Relaxed structures from a DFT study of interstitial Au in In2O3 (Ia-3)

They can include metastable forms and reference structures, such as a clean host or a free molecule. Learned potentials proposed many of the starting structures, and made any amorphous part.

A periodic cell (AuIn32O48, charge +3, net moment 2 μB), relaxed in HSE06:
81
Lattice="0 0 -10.1568 0 10.1568 0 10.1568 0 0" pbc="T T T"
O 3.54 1.341 -9.204
O 6.49 3.746 -9.181
O 1.417 6.418 -9.166
O 8.696 8.77 -9.156
Au 1.24 1.242 -8.92
O 9.206 1.408 -8.802
O 0.958 3.54 -8.819
O 3.735 4.114 -8.763
O 6.061 6.506 -8.811
O 4.129 8.725 -8.789
O 1.358 9.209 -8.758
O 6.418 0.998 -8.747
O 8.823 6.017 -8.737
In 5.079 2.564 -7.942
In 10.121 7.57 -7.922
In 7.94 0.001 -7.59
In 2.22 5.078 -7.599
In 7.249 5.092 -7.614
In 3.056 10.004 -7.467
In 5.123 7.58 -7.249
In 10.003 2.696 -7.106
O 1.343 0.957 -6.623
O 3.746 6.038 -6.506
O 6.424 9.194 -6.497
O 4.115 1.4 -6.428
O 6.039 3.657 -6.417
O 8.756 4.203 -6.424
O 0.981 6.489 -6.417
O 9.187 8.754 -6.424
O 8.726 1.373 -6.033
O 1.4 3.734 -6.047
O 6.514 6.421 -6.04
O 3.738 8.755 -5.961
In 2.563 2.219 -5.084
In 5.089 5.088 -5.074
In 2.549 7.248 -5.071
In 7.62 7.96 -5.069
In 10.138 10.154 -5.068
In 5.123 0.004 -5.047
In 7.58 2.914 -5.039
In 0.004 5.116 -5.04
O 6.507 1.351 -4.102
O 3.657 3.745 -4.124
O 8.73 6.43 -4.101
O 1.426 8.822 -4.146
O 3.746 0.981 -3.673
O 0.998 1.416 -3.744
O 9.194 3.666 -3.739
O 1.352 6.06 -3.656
O 4.123 6.514 -3.741
O 6.062 8.73 -3.732
O 6.422 4.123 -3.648
O 8.825 9.201 -3.633
In 5.092 2.548 -2.914
In 10.154 7.595 -2.935
In 2.915 5.122 -2.582
In 2.242 10.119 -2.594
In 7.229 10.154 -2.567
In 7.961 5.094 -2.543
In 0.001 2.572 -2.224
In 5.095 7.619 -2.203
O 8.769 1.008 -1.468
O 4.203 3.737 -1.407
O 1.375 4.127 -1.437
O 6.431 6.061 -1.432
O 1.01 8.692 -1.395
O 3.74 9.185 -1.409
O 6.017 1.425 -1.341
O 9.202 6.528 -1.338
O 1.404 1.355 -0.953
O 8.754 3.739 -0.977
O 3.667 6.423 -0.969
O 6.529 8.824 -0.962
In 9.842 9.84 -0.325
In 2.697 3.054 -0.158
In 7.57 2.241 -0.043
In 5.116 5.122 -0.002
In 10.155 5.094 -0.025
In 7.597 7.229 -0.008
In 2.574 7.938 -0.005
In 5.095 10.137 -0.009

A periodic cell (AuIn32O48, charge +2, net moment 1 μB), relaxed in HSE06:
81
Lattice="0 0 -10.1568 0 10.1568 0 10.1568 0 0" pbc="T T T"
O 3.704 1.376 -9.236
O 6.492 3.74 -9.213
O 1.42 6.428 -9.241
O 8.744 8.791 -9.235
O 4.103 8.724 -8.854
O 6.423 0.963 -8.758
O 9.164 1.403 -8.815
O 0.96 3.68 -8.848
O 8.757 5.974 -8.82
O 6.032 6.508 -8.833
O 3.732 4.122 -8.749
O 1.305 9.235 -8.665
In 10.084 7.445 -8.097
In 5.102 2.572 -7.996
In 3.067 0.043 -7.696
In 7.915 10.105 -7.664
In 2.199 5.078 -7.635
In 7.233 5.087 -7.642
In 10.133 2.601 -7.321
In 5.065 7.609 -7.291
O 1.537 1.137 -6.65
O 8.786 4.118 -6.523
O 3.709 6.075 -6.526
O 0.949 6.485 -6.47
O 9.033 8.453 -6.501
O 6.413 9.18 -6.499
O 4.198 1.444 -6.434
O 6.015 3.695 -6.443
Au 0.588 9.547 -6.379
O 1.401 3.745 -6.062
O 6.459 6.409 -6.064
O 3.652 8.841 -6.063
O 8.711 1.36 -6.046
In 5.095 0.017 -5.083
In 2.609 2.253 -5.119
In 7.539 2.968 -5.112
In 5.035 5.109 -5.098
In 10.14 5.083 -5.096
In 2.516 7.296 -5.124
In 7.529 7.896 -5.043
In 9.606 0.547 -4.35
O 1.286 8.93 -4.185
O 6.56 1.343 -4.104
O 3.652 3.773 -4.117
O 8.715 6.4 -4.105
O 9.172 3.608 -3.76
O 4.067 6.537 -3.768
O 3.747 1.006 -3.678
O 1.047 1.579 -3.673
O 6.39 4.135 -3.674
O 1.332 6.108 -3.693
O 5.994 8.742 -3.732
O 8.672 9.11 -3.553
In 5.081 2.576 -2.887
In 10.139 7.599 -2.888
In 2.879 5.116 -2.566
In 7.934 5.074 -2.554
In 2.228 0.057 -2.531
In 7.139 10.147 -2.465
In 5.038 7.608 -2.21
In 0.024 2.653 -2.113
O 8.841 0.973 -1.541
O 6.399 6.054 -1.452
O 4.094 3.679 -1.365
O 1.359 4.164 -1.427
O 9.174 6.505 -1.362
O 0.984 8.765 -1.385
O 3.724 9.207 -1.437
O 6.034 1.454 -1.335
O 1.416 1.369 -0.954
O 8.712 3.747 -0.976
O 3.642 6.437 -0.99
O 6.45 8.804 -0.955
In 5.073 0.011 -0.021
In 10.143 0.013 -0.029
In 7.61 2.205 -0.011
In 2.554 2.913 -0.006
In 5.064 5.089 -0.022
In 10.15 5.082 -0.042
In 7.581 7.258 -0.041
In 2.535 7.968 -0.028

A periodic cell (AuIn32O48, charge +1), relaxed in HSE06:
81
Lattice="0 0 -10.1568 0 10.1568 0 10.1568 0 0" pbc="T T T"
O 3.72 1.381 -9.246
O 6.49 3.742 -9.205
O 1.427 6.398 -9.238
O 8.751 8.794 -9.232
O 9.156 1.416 -8.811
O 0.955 3.676 -8.84
O 8.758 5.966 -8.82
O 6.035 6.506 -8.822
O 4.156 8.724 -8.849
O 1.406 9.214 -8.805
O 6.424 0.97 -8.747
O 3.728 4.124 -8.741
In 10.099 7.433 -8.11
In 5.099 2.573 -7.986
In 3.062 0.031 -7.715
In 2.195 5.078 -7.618
In 7.23 5.091 -7.629
In 7.908 10.122 -7.641
In 10.107 2.612 -7.307
In 5.063 7.615 -7.272
O 1.526 1.178 -6.748
Au 0.444 9.646 -6.652
O 8.779 4.139 -6.511
O 3.696 6.091 -6.508
O 0.947 6.492 -6.464
O 8.979 8.423 -6.539
O 6.394 9.197 -6.483
O 4.181 1.446 -6.435
O 6.014 3.695 -6.431
O 6.453 6.415 -6.052
O 3.638 8.853 -6.067
O 8.689 1.381 -5.997
O 1.392 3.754 -6.049
In 5.075 0.021 -5.074
In 2.588 2.242 -5.132
In 7.551 2.95 -5.083
In 5.023 5.113 -5.091
In 10.134 5.097 -5.087
In 2.475 7.352 -5.098
In 7.531 7.908 -5.037
In 9.815 0.338 -4.464
O 6.506 1.358 -4.088
O 3.644 3.766 -4.12
O 8.715 6.417 -4.095
O 1.345 8.898 -4.031
O 4.06 6.544 -3.762
O 3.729 1.008 -3.675
O 1.047 1.585 -3.687
O 9.162 3.65 -3.744
O 6.382 4.143 -3.666
O 1.328 6.077 -3.688
O 5.996 8.749 -3.731
O 8.678 9.107 -3.539
In 5.065 2.574 -2.886
In 0.013 7.596 -2.859
In 2.874 5.111 -2.568
In 7.936 5.084 -2.551
In 2.234 0.022 -2.513
In 7.167 0.017 -2.484
In 5.046 7.613 -2.21
In 0.005 2.63 -2.142
O 8.831 0.98 -1.495
O 4.09 3.681 -1.359
O 1.353 4.146 -1.433
O 6.399 6.058 -1.442
O 9.175 6.496 -1.352
O 3.748 9.201 -1.426
O 6.036 1.46 -1.333
O 0.969 8.746 -1.338
O 1.418 1.37 -0.97
O 8.709 3.745 -0.978
O 3.646 6.432 -0.987
O 6.476 8.812 -0.968
In -0.001 0.009 -0.023
In 5.094 0.008 -0.022
In 7.615 2.204 -0.007
In 2.544 2.906 -0.002
In 5.064 5.089 -0.014
In 10.151 5.065 -0.043
In 7.587 7.265 -0.034
In 2.545 7.967 -0.025

A periodic cell (AuIn32O48, charge +3), relaxed in HSE06:
81
Lattice="0 0 -10.1568 0 10.1568 0 10.1568 0 0" pbc="T T T"
O 3.79 1.393 -9.262
O 6.474 3.771 -9.186
O 1.407 6.412 -9.155
O 8.727 8.745 -9.157
Au 1.226 1.172 -8.842
O 8.97 1.491 -8.764
O 1.016 3.278 -8.822
O 3.719 4.158 -8.755
O 6.074 6.519 -8.812
O 4.131 8.691 -8.823
O 1.388 9.319 -8.798
O 6.374 0.95 -8.72
O 8.84 5.976 -8.743
In 5.108 2.562 -7.962
In 10.102 7.546 -7.914
In 7.914 0.026 -7.594
In 2.233 5.07 -7.573
In 7.236 5.096 -7.615
In 3.192 10.075 -7.552
In 9.899 2.693 -7.15
In 5.124 7.586 -7.25
O 1.315 0.97 -6.794
O 3.747 6.05 -6.491
O 6.42 9.194 -6.484
O 4.098 1.438 -6.401
O 6.035 3.661 -6.416
O 8.734 4.22 -6.41
O 0.985 6.481 -6.416
O 9.189 8.762 -6.438
O 1.363 3.713 -6.071
O 8.74 1.369 -5.968
O 6.508 6.427 -6.042
O 3.72 8.785 -5.997
In 2.559 2.245 -5.081
In 5.09 5.095 -5.069
In 2.556 7.263 -5.075
In 7.615 7.962 -5.075
In 10.123 10.148 -5.064
In 5.105 0.002 -5.039
In 7.575 2.921 -5.024
In 0.003 5.107 -5.035
O 1.418 8.826 -4.164
O 6.486 1.356 -4.118
O 3.651 3.756 -4.121
O 8.729 6.431 -4.103
O 3.733 0.992 -3.663
O 1.014 1.407 -3.717
O 9.201 3.669 -3.725
O 1.354 6.057 -3.652
O 4.117 6.518 -3.738
O 6.057 8.736 -3.734
O 6.422 4.13 -3.648
O 8.819 9.188 -3.644
In 5.099 2.555 -2.91
In 10.151 7.592 -2.937
In 7.234 0.012 -2.588
In 2.911 5.117 -2.567
In 2.242 10.093 -2.603
In 7.963 5.091 -2.54
In 10.15 2.574 -2.199
In 5.1 7.62 -2.207
O 8.786 1.017 -1.507
O 6.061 1.437 -1.368
O 4.206 3.743 -1.409
O 1.397 4.071 -1.397
O 6.433 6.067 -1.432
O 0.989 8.711 -1.397
O 3.74 9.185 -1.424
O 9.21 6.518 -1.342
O 8.759 3.746 -0.968
O 3.66 6.429 -0.974
O 6.553 8.825 -0.981
O 1.356 1.306 -0.733
In 9.804 9.872 -0.319
In 2.764 2.982 -0.122
In 7.554 2.244 -0.01
In 0.008 5.082 -0.044
In 5.106 5.138 0
In 7.606 7.223 -0.013
In 2.572 7.946 -0.025
In 5.134 10.149 -0.035

A periodic cell (AuIn32O48, charge +5), relaxed in DD-RSH-CAM:
81
Lattice="0 0 -10.1568 0 10.1568 0 10.1568 0 0" pbc="T T T"
O 3.232 1.32 -9.164
O 6.472 3.735 -9.175
O 1.407 6.42 -9.158
O 8.716 8.709 -9.163
Au 1.231 1.221 -8.938
O 1.376 9.391 -8.906
O 6.432 1.008 -8.769
O 9.402 1.256 -8.799
O 1.011 3.22 -8.844
O 8.831 5.958 -8.765
O 6.074 6.49 -8.807
O 4.136 8.743 -8.811
O 3.733 4.102 -8.746
In 5.122 2.606 -7.89
In 10.07 7.49 -7.906
In 2.286 5.112 -7.559
In 7.259 5.088 -7.605
In 7.959 10.113 -7.596
In 3.116 10.003 -7.471
In 5.15 7.58 -7.252
In 10.015 2.692 -7.058
O 1.332 1.001 -6.94
O 3.78 6.06 -6.484
O 6.44 9.194 -6.5
O 4.113 1.418 -6.443
O 6.071 3.68 -6.395
O 8.772 4.189 -6.421
O 1.001 6.462 -6.431
O 9.2 8.741 -6.434
O 1.429 3.723 -6.063
O 6.527 6.428 -6.051
O 8.754 1.354 -6.039
O 3.755 8.761 -5.975
In 5.14 0.004 -5.054
In 2.616 2.275 -5.054
In 5.124 5.113 -5.052
In 2.571 7.248 -5.077
In 7.612 7.946 -5.064
In 7.591 2.913 -5.026
In 0.014 5.112 -5.036
In 10.078 10.127 -5.028
O 1.411 8.82 -4.208
O 6.5 1.358 -4.102
O 3.691 3.769 -4.105
O 8.745 6.424 -4.115
O 3.745 0.99 -3.704
O 1.018 1.396 -3.742
O 9.204 3.666 -3.736
O 1.369 6.063 -3.675
O 4.125 6.516 -3.737
O 6.061 8.734 -3.742
O 6.438 4.115 -3.648
O 8.81 9.178 -3.628
In 0.002 7.574 -2.967
In 5.099 2.56 -2.917
In 2.271 10.057 -2.677
In 2.923 5.138 -2.584
In 7.957 5.101 -2.564
In 7.208 10.148 -2.591
In 10.123 2.569 -2.217
In 5.111 7.601 -2.219
O 8.718 1.004 -1.461
O 1.015 8.704 -1.456
O 4.2 3.744 -1.403
O 1.364 4.123 -1.421
O 6.434 6.05 -1.431
O 9.188 6.536 -1.366
O 3.742 9.189 -1.424
O 5.967 1.4 -1.345
O 8.751 3.732 -0.976
O 3.677 6.428 -0.972
O 6.546 8.799 -0.987
O 1.263 1.361 -0.769
In 9.78 9.77 -0.398
In 2.704 3.106 -0.159
In 7.498 2.26 -0.108
In 10.138 5.137 -0.097
In 2.58 7.947 -0.052
In 5.122 5.129 -0.004
In 7.585 7.198 -0.017
In 5.146 10.069 -0.038

A periodic cell (AuIn32O48, charge +3, net moment 2 μB), relaxed in DD-RSH-CAM:
81
Lattice="0 0 -10.1568 0 10.1568 0 10.1568 0 0" pbc="T T T"
O 3.544 1.35 -9.202
O 6.486 3.743 -9.181
O 1.409 6.425 -9.165
O 8.706 8.767 -9.162
Au 1.244 1.246 -8.916
O 6.426 0.998 -8.754
O 9.213 1.402 -8.796
O 0.959 3.543 -8.81
O 3.733 4.116 -8.765
O 6.062 6.497 -8.807
O 4.125 8.733 -8.787
O 1.365 9.216 -8.764
O 8.817 6.021 -8.743
In 5.083 2.565 -7.944
In 10.117 7.567 -7.922
In 2.218 5.082 -7.598
In 7.25 5.091 -7.612
In 7.941 10.152 -7.589
In 3.065 10.013 -7.47
In 5.123 7.58 -7.249
In 10.013 2.694 -7.098
O 1.352 0.959 -6.62
O 3.741 6.042 -6.5
O 6.429 9.19 -6.491
O 4.117 1.397 -6.43
O 6.043 3.663 -6.421
O 8.757 4.192 -6.423
O 0.982 6.485 -6.42
O 9.184 8.758 -6.428
O 8.735 1.376 -6.037
O 1.398 3.733 -6.045
O 6.506 6.425 -6.043
O 3.74 8.756 -5.972
In 2.565 2.218 -5.08
In 5.088 5.087 -5.075
In 2.55 7.249 -5.072
In 7.618 7.958 -5.068
In 10.139 10.15 -5.068
In 5.122 0.001 -5.047
In 7.58 2.914 -5.04
In 0.002 5.116 -5.042
O 6.498 1.355 -4.1
O 3.663 3.741 -4.12
O 8.737 6.434 -4.099
O 1.42 8.816 -4.142
O 3.743 0.981 -3.678
O 0.998 1.408 -3.737
O 9.191 3.672 -3.735
O 6.425 4.119 -3.656
O 1.356 6.061 -3.665
O 4.12 6.506 -3.738
O 6.064 8.736 -3.729
O 8.821 9.197 -3.641
In 5.091 2.55 -2.913
In 10.155 7.592 -2.936
In 2.915 5.122 -2.582
In 2.242 10.116 -2.597
In 7.227 10.154 -2.57
In 7.959 5.094 -2.545
In 10.152 2.573 -2.222
In 5.095 7.617 -2.204
O 8.766 1.002 -1.457
O 4.192 3.738 -1.406
O 1.377 4.123 -1.428
O 6.435 6.063 -1.425
O 1.004 8.703 -1.398
O 3.736 9.183 -1.405
O 6.021 1.419 -1.347
O 9.197 6.521 -1.342
O 8.758 3.735 -0.979
O 3.673 6.427 -0.973
O 6.522 8.82 -0.966
O 1.398 1.361 -0.946
In 9.845 9.843 -0.322
In 2.695 3.062 -0.149
In 7.567 2.241 -0.046
In 5.116 5.12 -0.004
In 10.151 5.094 -0.024
In 7.594 7.227 -0.008
In 2.574 7.94 -0.011
In 5.095 10.138 -0.012

A periodic cell (AuIn32O48, charge +2, net moment 1 μB), relaxed in DD-RSH-CAM:
81
Lattice="0 0 -10.1568 0 10.1568 0 10.1568 0 0" pbc="T T T"
O 3.712 1.381 -9.233
O 6.481 3.735 -9.21
O 1.407 6.436 -9.245
O 8.743 8.787 -9.236
O 4.104 8.734 -8.852
O 6.429 0.964 -8.767
O 9.162 1.399 -8.803
O 0.961 3.687 -8.84
O 3.725 4.12 -8.756
O 8.756 5.983 -8.822
O 6.034 6.499 -8.828
O 1.31 9.234 -8.681
In 10.082 7.448 -8.1
In 5.102 2.571 -7.996
In 3.071 0.043 -7.7
In 7.913 10.106 -7.668
In 2.194 5.078 -7.639
In 7.234 5.082 -7.646
In 10.136 2.601 -7.315
In 5.064 7.607 -7.293
O 1.553 1.131 -6.637
O 8.783 4.116 -6.516
O 3.71 6.066 -6.523
O 0.954 6.473 -6.476
O 9.04 8.461 -6.512
O 6.418 9.178 -6.497
O 4.199 1.434 -6.439
O 6.022 3.699 -6.447
Au 0.594 9.548 -6.366
O 1.397 3.739 -6.062
O 6.453 6.414 -6.069
O 3.659 8.827 -6.068
O 8.72 1.367 -6.032
In 5.093 0.012 -5.085
In 2.609 2.252 -5.114
In 7.54 2.971 -5.109
In 5.042 5.105 -5.098
In 10.141 5.084 -5.097
In 2.529 7.275 -5.131
In 7.533 7.899 -5.054
In 9.613 0.54 -4.364
O 1.293 8.918 -4.191
O 6.545 1.348 -4.101
O 3.66 3.769 -4.117
O 8.719 6.407 -4.105
O 9.168 3.624 -3.751
O 4.068 6.521 -3.763
O 3.737 1.008 -3.683
O 1.032 1.566 -3.658
O 6.396 4.13 -3.678
O 1.336 6.116 -3.699
O 5.998 8.744 -3.732
O 8.671 9.121 -3.564
In 5.078 2.577 -2.888
In 10.131 7.595 -2.889
In 2.878 5.114 -2.562
In 7.933 5.079 -2.552
In 2.23 0.074 -2.514
In 7.136 10.145 -2.468
In 5.038 7.61 -2.211
In 0.019 2.656 -2.106
O 8.832 0.977 -1.527
O 4.092 3.687 -1.369
O 1.357 4.162 -1.421
O 6.401 6.057 -1.444
O 9.169 6.497 -1.366
O 0.984 8.778 -1.403
O 3.718 9.21 -1.431
O 6.036 1.445 -1.343
O 8.717 3.744 -0.974
O 3.648 6.444 -0.994
O 6.443 8.802 -0.962
O 1.407 1.38 -0.947
In 5.074 0.011 -0.022
In 10.141 0.012 -0.025
In 7.606 2.206 -0.009
In 2.555 2.918 -0.005
In 5.062 5.09 -0.022
In 10.148 5.083 -0.039
In 7.577 7.257 -0.041
In 2.534 7.972 -0.031

A periodic cell (AuIn32O48, charge +1), relaxed in DD-RSH-CAM:
81
Lattice="0 0 -10.1568 0 10.1568 0 10.1568 0 0" pbc="T T T"
O 3.726 1.387 -9.241
O 6.479 3.736 -9.204
O 1.409 6.41 -9.234
O 8.754 8.787 -9.232
O 6.426 0.971 -8.759
O 9.153 1.411 -8.801
O 0.959 3.685 -8.835
O 8.752 5.971 -8.824
O 6.037 6.497 -8.818
O 4.157 8.737 -8.843
O 1.415 9.22 -8.82
O 3.72 4.122 -8.748
In 10.088 7.427 -8.106
In 5.098 2.574 -7.987
In 3.069 0.034 -7.716
In 2.191 5.084 -7.62
In 7.229 5.085 -7.632
In 7.898 10.125 -7.649
In 10.113 2.615 -7.305
In 5.059 7.612 -7.274
O 1.537 1.178 -6.742
Au 0.446 9.656 -6.673
O 8.983 8.445 -6.551
O 8.778 4.135 -6.507
O 3.695 6.086 -6.5
O 0.947 6.485 -6.465
O 6.397 9.193 -6.482
O 4.181 1.44 -6.439
O 6.023 3.698 -6.434
O 1.391 3.751 -6.052
O 6.446 6.421 -6.057
O 3.644 8.844 -6.068
O 8.706 1.381 -5.982
In 5.074 0.018 -5.075
In 2.59 2.244 -5.126
In 7.557 2.947 -5.08
In 5.031 5.111 -5.09
In 10.137 5.094 -5.086
In 2.482 7.341 -5.094
In 7.535 7.91 -5.046
In 9.82 0.334 -4.459
O 6.493 1.361 -4.086
O 3.655 3.763 -4.12
O 8.721 6.425 -4.097
O 1.35 8.886 -4.017
O 4.062 6.527 -3.751
O 3.722 1.007 -3.682
O 1.036 1.576 -3.681
O 9.161 3.665 -3.734
O 6.392 4.136 -3.672
O 1.332 6.078 -3.691
O 5.998 8.749 -3.729
O 8.676 9.118 -3.553
In 5.064 2.572 -2.889
In 0.011 7.596 -2.86
In 2.874 5.106 -2.564
In 7.937 5.089 -2.553
In 2.231 0.022 -2.511
In 7.166 0.013 -2.488
In 5.045 7.613 -2.207
In 0.004 2.629 -2.137
O 8.822 0.985 -1.482
O 4.091 3.688 -1.364
O 1.351 4.143 -1.425
O 6.403 6.06 -1.434
O 9.172 6.488 -1.358
O 3.741 9.2 -1.421
O 6.038 1.448 -1.34
O 0.968 8.753 -1.341
O 1.413 1.376 -0.97
O 8.717 3.741 -0.977
O 3.65 6.438 -0.988
O 6.467 8.811 -0.973
In 5.091 0.01 -0.023
In 10.154 0.008 -0.025
In 7.611 2.204 -0.006
In 2.546 2.909 -0.005
In 5.061 5.09 -0.014
In 10.149 5.066 -0.041
In 7.585 7.263 -0.037
In 2.542 7.97 -0.025

A periodic cell (AuIn32O48, charge +3), relaxed in DD-RSH-CAM:
81
Lattice="0 0 -10.1568 0 10.1568 0 10.1568 0 0" pbc="T T T"
In 7.562 2.237 -10.153
O 3.801 1.407 -9.259
O 6.465 3.763 -9.185
O 1.393 6.419 -9.158
O 8.745 8.737 -9.174
Au 1.233 1.185 -8.839
O 1.029 3.255 -8.807
O 3.711 4.169 -8.758
O 8.829 5.977 -8.753
O 6.077 6.511 -8.807
O 4.129 8.7 -8.817
O 1.4 9.344 -8.83
O 6.373 0.945 -8.722
O 8.957 1.496 -8.741
In 5.108 2.561 -7.963
In 10.089 7.534 -7.916
In 7.919 0.027 -7.598
In 2.24 5.08 -7.567
In 7.234 5.088 -7.614
In 3.188 10.08 -7.553
In 5.124 7.587 -7.252
In 9.917 2.679 -7.14
O 1.318 0.98 -6.812
O 3.746 6.055 -6.479
O 6.429 9.192 -6.477
O 4.096 1.432 -6.402
O 6.036 3.667 -6.418
O 8.738 4.205 -6.411
O 0.982 6.471 -6.424
O 9.183 8.762 -6.446
O 1.368 3.715 -6.062
O 8.751 1.37 -5.953
O 6.502 6.43 -6.047
O 3.729 8.786 -6.003
In 2.57 2.252 -5.071
In 5.093 5.096 -5.067
In 2.559 7.262 -5.082
In 7.609 7.961 -5.072
In 10.109 10.14 -5.056
In 5.11 0.005 -5.04
In 7.575 2.92 -5.024
In 0.003 5.103 -5.036
O 1.409 8.817 -4.175
O 6.481 1.362 -4.109
O 3.666 3.755 -4.112
O 8.737 6.431 -4.109
O 3.734 0.992 -3.67
O 1.018 1.396 -3.71
O 9.197 3.677 -3.715
O 6.427 4.126 -3.654
O 1.36 6.059 -3.661
O 4.114 6.513 -3.733
O 6.056 8.745 -3.73
O 8.809 9.179 -3.652
In 5.1 2.558 -2.901
In 10.148 7.587 -2.945
In 7.233 0.011 -2.582
In 2.913 5.118 -2.566
In 2.249 10.078 -2.627
In 7.958 5.094 -2.543
In 10.143 2.572 -2.193
In 5.102 7.619 -2.207
O 8.787 1.005 -1.498
O 6.07 1.436 -1.366
O 4.192 3.744 -1.404
O 1.393 4.076 -1.39
O 6.434 6.066 -1.424
O 9.198 6.514 -1.356
O 0.996 8.71 -1.422
O 3.733 9.184 -1.424
O 8.761 3.741 -0.97
O 3.668 6.438 -0.977
O 6.533 8.821 -0.982
O 1.339 1.312 -0.711
In 9.837 9.873 -0.319
In 2.752 2.991 -0.108
In 10.153 5.096 -0.062
In 5.127 0.002 -0.035
In 5.106 5.136 0.001
In 7.599 7.228 -0.016
In 2.576 7.952 -0.027

A periodic cell (AuIn32O48, charge +4, net moment 1 μB), relaxed in HSE06:
81
Lattice="0 0 -10.1568 0 10.1568 0 10.1568 0 0" pbc="T T T"
O 3.293 1.258 -9.198
O 6.5 3.739 -9.171
O 1.44 6.46 -9.175
O 8.685 8.766 -9.162
Au 1.255 1.144 -8.996
O 9.39 1.305 -8.861
O 6.436 1.019 -8.771
O 0.942 3.739 -8.802
O 6.054 6.484 -8.812
O 4.19 8.736 -8.812
O 3.76 4.067 -8.733
O 8.812 6.03 -8.737
O 1.425 8.986 -8.675
In 5.114 2.581 -7.904
In 10.101 7.532 -7.894
In 2.225 5.084 -7.594
In 7.261 5.096 -7.605
In 7.96 10.148 -7.603
In 3.099 9.95 -7.458
In 5.146 7.568 -7.251
In 10.039 2.743 -7.18
O 1.326 0.965 -6.948
O 3.756 6.03 -6.509
O 6.438 9.203 -6.512
O 4.109 1.397 -6.445
O 6.062 3.665 -6.4
O 8.77 4.197 -6.432
O 0.985 6.451 -6.409
O 9.191 8.755 -6.421
O 8.775 1.385 -6.088
O 1.416 3.686 -6.024
O 6.526 6.423 -6.04
O 3.768 8.732 -5.946
In 5.142 0.001 -5.06
In 2.604 2.247 -5.068
In 5.112 5.099 -5.062
In 2.556 7.229 -5.079
In 7.626 7.952 -5.074
In 10.1 10.156 -5.06
In 7.608 2.911 -5.046
In 0.017 5.093 -5.033
O 1.419 8.828 -4.201
O 6.513 1.356 -4.12
O 3.684 3.756 -4.111
O 8.739 6.423 -4.107
O 1.014 1.398 -3.757
O 3.75 0.982 -3.695
O 9.2 3.658 -3.742
O 1.362 6.059 -3.654
O 4.126 6.507 -3.743
O 6.063 8.719 -3.748
O 6.435 4.112 -3.644
O 8.825 9.196 -3.628
In 0.006 7.581 -2.951
In 5.093 2.559 -2.912
In 2.919 5.115 -2.58
In 7.965 5.098 -2.552
In 2.256 10.084 -2.645
In 7.204 10.149 -2.6
In 10.142 2.577 -2.227
In 5.109 7.595 -2.219
O 8.714 1.033 -1.506
O 1.354 4.118 -1.46
O 4.175 3.709 -1.38
O 6.434 6.047 -1.432
O 1.01 8.722 -1.419
O 3.739 9.18 -1.426
O 5.969 1.408 -1.344
O 9.201 6.54 -1.342
O 8.745 3.741 -0.977
O 3.683 6.403 -0.975
O 6.545 8.811 -0.987
O 1.302 1.35 -0.848
In 9.744 9.803 -0.413
In 7.519 2.263 -0.104
In 2.634 3.124 -0.109
In 5.122 5.1 -0.004
In 10.141 5.12 -0.029
In 7.583 7.213 -0.003
In 2.604 7.925 -0.042
In 5.124 10.097 -0.027

A periodic cell (AuIn32O48, charge +4, net moment 1 μB), relaxed in DD-RSH-CAM:
81
Lattice="0 0 -10.1568 0 10.1568 0 10.1568 0 0" pbc="T T T"
O 3.275 1.271 -9.19
O 6.492 3.735 -9.173
O 1.429 6.498 -9.174
O 8.699 8.76 -9.172
Au 1.261 1.156 -8.995
O 9.414 1.29 -8.852
O 6.44 1.016 -8.782
O 0.941 3.789 -8.784
O 6.054 6.478 -8.811
O 4.186 8.749 -8.817
O 3.761 4.076 -8.736
O 8.797 6.029 -8.744
O 1.433 8.931 -8.631
In 5.122 2.593 -7.906
In 10.074 7.507 -7.883
In 2.22 5.098 -7.595
In 7.261 5.093 -7.603
In 7.968 10.145 -7.604
In 3.128 9.982 -7.467
In 5.143 7.57 -7.255
In 10.057 2.743 -7.177
O 1.347 0.965 -6.972
O 3.749 6.039 -6.502
O 6.445 9.2 -6.508
O 4.124 1.407 -6.443
O 6.07 3.676 -6.405
O 8.774 4.185 -6.431
O 0.98 6.442 -6.407
O 9.183 8.754 -6.423
O 8.791 1.384 -6.088
O 1.416 3.68 -6.013
O 6.517 6.427 -6.047
O 3.769 8.742 -5.964
In 5.145 0 -5.061
In 2.609 2.251 -5.058
In 5.112 5.099 -5.064
In 2.558 7.233 -5.083
In 7.621 7.947 -5.073
In 10.09 10.145 -5.052
In 7.612 2.91 -5.048
In 0.016 5.089 -5.029
O 1.41 8.817 -4.196
O 6.508 1.358 -4.117
O 3.696 3.751 -4.105
O 8.745 6.424 -4.105
O 3.747 0.979 -3.705
O 1.014 1.386 -3.75
O 9.197 3.662 -3.734
O 6.44 4.109 -3.652
O 1.367 6.062 -3.662
O 4.124 6.499 -3.743
O 6.064 8.726 -3.748
O 8.816 9.184 -3.637
In 5.093 2.561 -2.91
In 0.003 7.575 -2.947
In 2.256 10.075 -2.658
In 2.918 5.111 -2.583
In 7.965 5.094 -2.553
In 7.206 10.148 -2.605
In 10.138 2.578 -2.219
In 5.114 7.587 -2.227
O 8.703 1.025 -1.498
O 1.354 4.122 -1.453
O 5.971 1.398 -1.355
O 4.162 3.709 -1.377
O 6.438 6.046 -1.427
O 1.001 8.737 -1.42
O 3.734 9.171 -1.43
O 9.195 6.525 -1.345
O 8.743 3.732 -0.98
O 3.692 6.402 -0.987
O 6.536 8.801 -0.998
O 1.277 1.365 -0.826
In 9.756 9.827 -0.398
In 7.507 2.264 -0.113
In 2.621 3.146 -0.093
In 2.609 7.917 -0.061
In 5.123 5.098 -0.008
In 10.138 5.122 -0.024
In 7.582 7.213 -0.007
In 5.131 10.086 -0.04
